Relaxed structures: AgCoO2

A uniaxial stress strained AgCoO2 along [0001]. Positive strain is tensile. Indices refer to the conventional cell of the ordered crystal (R-3m). The atoms and the rest of the lattice relaxed, so that the only stress is the imposed one.

AgCoO2 (R-3m), relaxed in PBEsol (our DFT code):
{"group": "R-3m", "cell": {"a": 2.843, "c": 18.367}, "sites": [["Ag", "3a", 0, 0, 0], ["Co", "3b", 0, 0, 0.5], ["O", "6c", 0, 0, 0.1152]]}

AgCoO2 (R-3m), relaxed in PBE+U (VASP):
{"group": "R-3m", "cell": {"a": 2.899, "c": 18.481}, "sites": [["Ag", "3a", 0, 0, 0], ["Co", "3b", 0, 0, 0.5], ["O", "6c", 0, 0, 0.1145]]}

AgCoO2 (R-3m), relaxed in r2SCAN (our DFT code):
{"group": "R-3m", "cell": {"a": 2.86, "c": 18.425}, "sites": [["Ag", "3a", 0, 0, 0], ["Co", "3b", 0, 0, 0.5], ["O", "6c", 0, 0, 0.1148]]}

AgCoO2 (R-3m), relaxed in PBE (CP2K):
{"group": "R-3m", "cell": {"a": 2.895, "c": 18.751}, "sites": [["Ag", "3a", 0, 0, 0], ["Co", "3b", 0, 0, 0.5], ["O", "6c", 0, 0, 0.1156]]}

AgCoO2 (R-3m), -0.75% uniaxial strain along [0001], relaxed in PBEsol (our DFT code):
{"group": "R-3m", "cell": {"a": 2.849, "c": 18.229}, "sites": [["Ag", "3a", 0, 0, 0], ["Co", "3b", 0, 0, 0.5], ["O", "6c", 0, 0, 0.1152]]}

AgCoO2 (R-3m), -0.75% uniaxial strain along [0001], relaxed in r2SCAN (our DFT code):
{"group": "R-3m", "cell": {"a": 2.865, "c": 18.284}, "sites": [["Ag", "3a", 0, 0, 0], ["Co", "3b", 0, 0, 0.5], ["O", "6c", 0, 0, 0.1148]]}

AgCoO2 (R-3m), +0.75% uniaxial strain along [0001], relaxed in PBEsol (our DFT code):
{"group": "R-3m", "cell": {"a": 2.837, "c": 18.505}, "sites": [["Ag", "3a", 0, 0, 0], ["Co", "3b", 0, 0, 0.5], ["O", "6c", 0, 0, 0.1152]]}

AgCoO2 (R-3m), +0.75% uniaxial strain along [0001], relaxed in r2SCAN (our DFT code):
{"group": "R-3m", "cell": {"a": 2.854, "c": 18.56}, "sites": [["Ag", "3a", 0, 0, 0], ["Co", "3b", 0, 0, 0.5], ["O", "6c", 0, 0, 0.1148]]}

AgCoO2 (R-3m), +1.5% uniaxial strain along [0001], relaxed in PBEsol (our DFT code):
{"group": "R-3m", "cell": {"a": 2.831, "c": 18.642}, "sites": [["Ag", "3a", 0, 0, 0], ["Co", "3b", 0, 0, 0.5], ["O", "6c", 0, 0, 0.1153]]}

AgCoO2 (R-3m), +1.5% uniaxial strain along [0001], relaxed in PBE+U (VASP):
{"group": "R-3m", "cell": {"a": 2.889, "c": 18.758}, "sites": [["Ag", "3a", 0, 0, 0], ["Co", "3b", 0, 0, 0.5], ["O", "6c", 0, 0, 0.1145]]}

AgCoO2 (R-3m), +1.5% uniaxial strain along [0001], relaxed in r2SCAN (our DFT code):
{"group": "R-3m", "cell": {"a": 2.849, "c": 18.699}, "sites": [["Ag", "3a", 0, 0, 0], ["Co", "3b", 0, 0, 0.5], ["O", "6c", 0, 0, 0.1149]]}

AgCoO2 (R-3m), +1.5% uniaxial strain along [0001], relaxed in PBE (CP2K):
{"group": "R-3m", "cell": {"a": 2.884, "c": 19.04}, "sites": [["Ag", "3a", 0, 0, 0], ["Co", "3b", 0, 0, 0.5], ["O", "6c", 0, 0, 0.1158]]}

AgCoO2 (R-3m), +1.5% uniaxial strain along [0001], other dimensions held, relaxed in PBEsol (our DFT code):
{"group": "R-3m", "cell": {"a": 2.843, "c": 18.642}, "sites": [["Ag", "3a", 0, 0, 0], ["Co", "3b", 0, 0, 0.5], ["O", "6c", 0, 0, 0.1154]]}

AgCoO2 (R-3m), +1.5% uniaxial strain along [0001], other dimensions held, relaxed in r2SCAN (our DFT code):
{"group": "R-3m", "cell": {"a": 2.86, "c": 18.699}, "sites": [["Ag", "3a", 0, 0, 0], ["Co", "3b", 0, 0, 0.5], ["O", "6c", 0, 0, 0.115]]}
